Relaxed structures: PbSe

In PbSe, a fraction x of the Pb atoms was replaced by Sn. Every composition used one cell of 8 atoms with 4 of these sites, and the atoms and the lattice relaxed.

SnPb3Se4 (Pm-3m), relaxed in PBEsol (VASP):
{"group": "Pm-3m", "cell": {"a": 6.069}, "sites": [["Pb", "3c", 0, 0.5, 0.5], ["Se", "1b", 0.5, 0.5, 0.5], ["Se", "3d", 0, 0, 0.5], ["Sn", "1a", 0, 0, 0]]}

SnPb3Se4 (Pm-3m), relaxed in PBE (GPAW):
{"group": "Pm-3m", "cell": {"a": 6.175}, "sites": [["Pb", "3c", 0, 0.5, 0.5], ["Se", "1b", 0.5, 0.5, 0.5], ["Se", "3d", 0, 0, 0.5], ["Sn", "1a", 0, 0, 0]]}

SnPbSe2 (P4/mmm), relaxed in PBEsol (VASP):
{"group": "P4/mmm", "cell": {"a": 4.264, "c": 6.028}, "sites": [["Pb", "1a", 0, 0, 0], ["Se", "1b", 0, 0, 0.5], ["Se", "1c", 0.5, 0.5, 0], ["Sn", "1d", 0.5, 0.5, 0.5]]}

Sn3PbSe4 (Pm-3m), relaxed in PBEsol (VASP):
{"group": "Pm-3m", "cell": {"a": 5.985}, "sites": [["Pb", "1a", 0, 0, 0], ["Se", "1b", 0.5, 0.5, 0.5], ["Se", "3d", 0, 0, 0.5], ["Sn", "3c", 0, 0.5, 0.5]]}

Sn3PbSe4 (Pm-3m), relaxed in PBE (GPAW):
{"group": "Pm-3m", "cell": {"a": 6.092}, "sites": [["Pb", "1a", 0, 0, 0], ["Se", "1b", 0.5, 0.5, 0.5], ["Se", "3d", 0, 0, 0.5], ["Sn", "3c", 0, 0.5, 0.5]]}

Sn3PbSe4 (Pm-3m), relaxed in r2SCAN+rVV10 (VASP):
{"group": "Pm-3m", "cell": {"a": 6.017}, "sites": [["Pb", "1a", 0, 0, 0], ["Se", "1b", 0.5, 0.5, 0.5], ["Se", "3d", 0, 0, 0.5], ["Sn", "3c", 0, 0.5, 0.5]]}
